Tetragonal Mo2IrNiGe2 from first principles

The starting structure is that of PdNiGe (P4/nmm), with Pd replaced by Mo and half of the Ni replaced by Ir in one ordered arrangement.

How was it computed?
We optimised the atoms and lattice with plane-wave r2SCAN in our DFT code, keeping the symmetry. We then ran the hybrid HSE06 (our DFT code) on the result. For comparison we relaxed it with PBEsol (our DFT code) and the machine-learned potential MACE-MPA-0.

Computing times, on virtual CPUs of a shared AMD EPYC server
Method | k-points | One run
r2SCAN (our DFT code) | 10×10×6 | 55 s on 1 CPU
r2SCAN (VASP) | 10×10×6 | not given
PBEsol (our DFT code) | 10×10×6 | 39 s on 1 CPU
r2SCAN+rVV10 (our DFT code) | 10×10×6 | 42 s on 1 CPU
HSE06 (our DFT code) | 10×10×6 | 50 s on 8 CPUs
HSEsol (our DFT code) | 10×10×6 | 53 s on 8 CPUs
MACE-MPA-0 | n/a | under 1 s on 1 CPU
PBEsol+DMFT (w2dynamics) | 10×10×6 | not given
One run is the wall time to compute the 6-atom cell from scratch, at fixed geometry with those k-points, plus any analysis of its bands, orbitals and charges, which differs between methods. DMFT's k-points and times are for primitive cells, which can have fewer atoms, and one run covers its bands and all the iterations of its loop.

The properties listed below are for a state with no moment on Ni. HSE06 tends to make a metal's bands too wide and its moments too large, so a GGA is often nearer to measurement. The density of states is a broadened average over interpolated bands, and can be 20% or more from the value at the Fermi level itself.

Where are the atoms?
The crystal is tetragonal (P-4m2). Its primitive cell in POSCAR format:
Mo2IrNiGe2
1.0
3.7058 0 0
0 3.7058 0
0 0 6.3096
Ni Ge Mo Ir
1 2 2 1
Direct
0.5 0.5 0
0.5 0 0.2709
0 0.5 0.7291
0.5 0 0.6665
0 0.5 0.3335
0 0 0

What does the calculation predict?
Formation energy (eV/atom): r2SCAN gives −0.041, PBEsol gives −0.088, MACE-MPA-0 gives −0.114
Volume per atom (Å³): r2SCAN gives 14.44, PBEsol gives 14.25, MACE-MPA-0 gives 14.22
Density of states at E_F (states/eV per atom): r2SCAN gives 0.98, HSE06 gives 0.59, PBEsol gives 1.10
Highest phonon at Γ (cm⁻¹): PBEsol gives 285, MACE-MPA-0 gives 245

It has no band gap in r2SCAN, and the states at the Fermi level are mainly Mo d. It has none in HSE06 or HSEsol either. Dynamical mean-field theory (PBEsol+DMFT in w2dynamics; U = 3.2 eV and J = 0.53 eV on Mo d; U = 8.5 eV and J = 0.93 eV on Ni d) describes the paramagnet at 600 K. Such results depend on U and J. The paramagnet is a Fermi liquid. It has a mass enhancement of 1.3 and no large unscreened d moment.

What is known of its stability?
At 0 K, PBEsol finds it unstable against strain.